Relaxed structures: W3MoSe4Te4

One point defect at a time was put into W3MoSe4Te4: Te vacancy (site 1 of 4); Mo-on-W antisite (next to 2 Se, 4 Te and 2 W). The perfect cell has 24 atoms. Its lattice was held, and the atoms relaxed.

W3MoSe4Te4 (Pm), relaxed in rev-vdW-DF2 (CP2K):
{"group": "Pm", "cell": {"a": 6.12, "b": 3.418, "c": 14.427, "beta": 96.84}, "sites": [["Mo", "1b", 0.0672, 0.5, 0.513], ["Se", "1a", 0.2055, 0, 0.6366], ["Se", "1a", 0.7997, 0, 0.4161], ["Se", "1b", 0.1463, 0.5, 0.917], ["Se", "1b", 0.8664, 0.5, 0.1382], ["Te", "1a", 0.3587, 0, 0.1197], ["Te", "1a", 0.6248, 0, 0.8579], ["Te", "1b", 0.2913, 0.5, 0.3582], ["Te", "1b", 0.7071, 0.5, 0.6193], ["W", "1a", 0.4325, 0, 0.5001], ["W", "1a", 0.9352, 0, 0.014], ["W", "1b", 0.5653, 0.5, 0.0004]]}

A neutral Te vacancy (site 1 of 4) in W3MoSe4Te4 (Pm), 24-atom cell, relaxed in r2SCAN+rVV10 (our DFT code):
23
Lattice="0 6.7638 0 6.0864 -3.3819 0.372 -0.8423 -3.3819 -14.3143" pbc="T T T"
W -0.479 -3.387 -14.054
W 1.771 -1.691 -14.102
W -0.479 0.005 -14.054
W 1.777 1.691 -14.088
Te 3.131 -3.37 -12.322
Se 0.045 -1.691 -12.265
Te 3.131 -0.012 -12.322
Se 0.034 1.691 -12.254
Te 3.785 1.691 -8.912
Se 0.79 -0.033 -8.331
Se 0.79 3.415 -8.331
W 3.067 -3.332 -6.963
W 3.067 -0.05 -6.963
Mo 5.34 -1.691 -6.73
Mo 5.279 1.691 -6.656
Te 1.483 -1.691 -5.377
Te 1.551 1.691 -5.444
Se 4.562 -3.349 -4.972
Se 4.562 -0.033 -4.972
Te 2.129 -0.003 -1.823
Te 2.129 3.385 -1.823
Se 5.083 -1.691 -0.816
Se 5.085 1.691 -0.828

A neutral Te vacancy (site 1 of 4) in W3MoSe4Te4 (Pm), 24-atom cell, relaxed in rVV10 (our DFT code):
23
Lattice="0 6.8825 0 6.1758 -3.4412 0.379 -0.8773 -3.4412 -14.2158" pbc="T T T"
W 1.772 -1.721 -14.007
W 1.781 1.721 -13.986
W -0.503 -3.448 -13.947
W -0.503 0.007 -13.947
Te 3.152 -3.423 -12.19
Te 3.152 -0.018 -12.19
Se 0.029 -1.721 -12.127
Se 0.014 1.721 -12.11
Te 3.822 1.721 -8.892
Se 0.785 -0.033 -8.317
Se 0.785 3.475 -8.317
W 3.106 -3.38 -6.92
W 3.106 -0.061 -6.92
Mo 5.392 -1.721 -6.684
Mo 5.342 1.721 -6.604
Te 1.557 1.721 -5.388
Te 1.488 -1.721 -5.307
Se 4.619 -3.408 -4.887
Se 4.619 -0.033 -4.887
Te 2.166 -0.004 -1.858
Te 2.166 3.445 -1.858
Se 5.164 -1.721 -0.832
Se 5.167 1.721 -0.849

A neutral Te vacancy (site 1 of 4) in W3MoSe4Te4 (Pm), 24-atom cell, relaxed in rev-vdW-DF2 (CP2K):
23
Lattice="0 6.8362 0 6.1085 -3.4181 0.3731 -0.8426 -3.4181 -14.4022" pbc="T T T"
W 1.776 -1.709 -14.195
W 1.782 1.709 -14.18
W -0.471 -3.424 -14.136
W -0.471 0.006 -14.136
Te 3.143 -3.405 -12.382
Te 3.143 -0.013 -12.382
Se 0.051 -1.709 -12.327
Se 0.04 1.709 -12.312
Te 3.795 1.709 -8.987
Se 0.793 -0.039 -8.391
Se 0.793 3.457 -8.391
W 3.087 -3.354 -7.013
W 3.087 -0.064 -7.013
Mo 5.343 -1.709 -6.775
Mo 5.292 1.709 -6.692
Te 1.554 1.709 -5.48
Te 1.483 -1.709 -5.39
Se 4.576 -3.383 -4.986
Se 4.576 -0.035 -4.986
Te 2.145 -0.002 -1.864
Te 2.145 3.421 -1.864
Se 5.107 -1.709 -0.826
Se 5.109 1.709 -0.839

A neutral Mo-on-W antisite (next to 2 Se, 4 Te and 2 W) in W3MoSe4Te4 (Pm), 24-atom cell, relaxed in r2SCAN+rVV10 (our DFT code):
24
Lattice="0 6.7638 0 6.0864 -3.3819 0.372 -0.8423 -3.3819 -14.3143" pbc="T T T"
W -0.438 -3.389 -14.097
Mo 1.819 -1.691 -14.143
W -0.438 0.007 -14.097
W 1.818 1.691 -14.144
Te 3.171 -3.381 -12.375
Te 3.171 -0.001 -12.375
Se 0.081 -1.691 -12.314
Se 0.092 1.691 -12.302
Te 3.775 -1.691 -8.901
Te 3.766 1.691 -8.894
Se 0.725 -0.002 -8.279
Se 0.725 3.384 -8.279
W 3.023 -3.375 -6.941
W 3.023 -0.007 -6.941
Mo 5.27 -1.691 -6.627
Mo 5.267 1.691 -6.625
Te 1.459 1.691 -5.355
Te 1.455 -1.691 -5.348
Se 4.527 -3.381 -4.921
Se 4.527 -0.001 -4.921
Te 2.157 0.002 -1.863
Te 2.157 3.38 -1.863
Se 5.13 -1.691 -0.869
Se 5.131 1.691 -0.871

A neutral Mo-on-W antisite (next to 2 Se, 4 Te and 2 W) in W3MoSe4Te4 (Pm), 24-atom cell, relaxed in rVV10 (our DFT code):
24
Lattice="0 6.8825 0 6.1758 -3.4412 0.379 -0.8773 -3.4412 -14.2158" pbc="T T T"
W -0.461 -3.447 -13.991
Mo 1.823 -1.721 -14.045
W -0.461 0.005 -13.991
W 1.822 1.721 -14.046
Te 3.192 -3.439 -12.252
Te 3.192 -0.002 -12.252
Se 0.069 -1.721 -12.176
Se 0.078 1.721 -12.163
Te 3.809 -1.721 -8.877
Te 3.813 1.721 -8.881
Se 0.719 0.001 -8.256
Se 0.719 3.441 -8.256
W 3.056 -3.444 -6.892
W 3.056 0.003 -6.892
Mo 5.328 -1.721 -6.569
Mo 5.329 1.721 -6.57
Te 1.463 -1.721 -5.28
Te 1.462 1.721 -5.28
Se 4.582 -3.442 -4.832
Se 4.582 0 -4.832
Te 2.194 0.003 -1.895
Te 2.194 3.438 -1.895
Se 5.213 -1.721 -0.89
Se 5.214 1.721 -0.889

A neutral Mo-on-W antisite (next to 2 Se, 4 Te and 2 W) in W3MoSe4Te4 (Pm), 24-atom cell, relaxed in rev-vdW-DF2 (CP2K):
24
Lattice="0 6.8362 0 6.1085 -3.4181 0.3731 -0.8426 -3.4181 -14.4022" pbc="T T T"
W -0.436 -3.423 -14.181
Mo 1.82 -1.709 -14.236
W -0.436 0.005 -14.181
W 1.818 1.709 -14.236
Te 3.177 -3.417 -12.442
Se 0.085 -1.709 -12.376
Te 3.177 -0.001 -12.442
Se 0.093 1.709 -12.363
Te 3.781 -1.709 -8.973
Te 3.789 1.709 -8.98
Se 0.73 0.002 -8.331
Se 0.73 3.416 -8.331
W 3.044 -3.424 -6.984
W 3.044 0.006 -6.984
Mo 5.285 -1.709 -6.662
Mo 5.288 1.709 -6.664
Te 1.469 -1.709 -5.372
Te 1.465 1.709 -5.369
Se 4.547 -3.419 -4.934
Se 4.547 0.001 -4.934
Te 2.169 0.002 -1.904
Te 2.169 3.416 -1.904
Se 5.15 -1.709 -0.88
Se 5.152 1.709 -0.88
